Relaxed structures: Zr2CO

One point defect at a time was put into Zr2CO: C vacancy; Zr vacancy. The perfect cell has 28 atoms. Its lattice was held, and the atoms relaxed.

A neutral C vacancy in Zr2CO (R-3m), 28-atom cell, relaxed in PBEsol (VASP):
{"group": "R-3", "cell": {"a": 8.621, "c": 16.124}, "sites": [["C", "18f", 0.0485, 0.8095, 0.1665], ["O", "3a", 0, 0, 0], ["O", "18f", 0.0492, 0.8075, 0.6678], ["Zr", "6c", 0, 0, 0.2451], ["Zr", "18f", 0.0476, 0.8092, 0.9105], ["Zr", "18f", 0.0485, 0.8065, 0.4192]]}

A neutral Zr vacancy in Zr2CO (R-3m), 28-atom cell, relaxed in PBEsol (VASP):
{"group": "R3", "cell": {"a": 8.621, "c": 16.124}, "sites": [["C", "3a", 0, 0, 0.2139], ["C", "9b", 0.0492, 0.802, 0.8787], ["C", "9b", 0.1432, 0.4291, 0.2146], ["O", "3a", 0, 0, 0.7156], ["O", "9b", 0.046, 0.8074, 0.3814], ["O", "9b", 0.1286, 0.4101, 0.7175], ["Zr", "3a", 0, 0, 0.4703], ["Zr", "9b", 0.05, 0.8042, 0.6257], ["Zr", "9b", 0.0537, 0.8202, 0.132], ["Zr", "9b", 0.1422, 0.4247, 0.9578], ["Zr", "9b", 0.1487, 0.4365, 0.473]]}
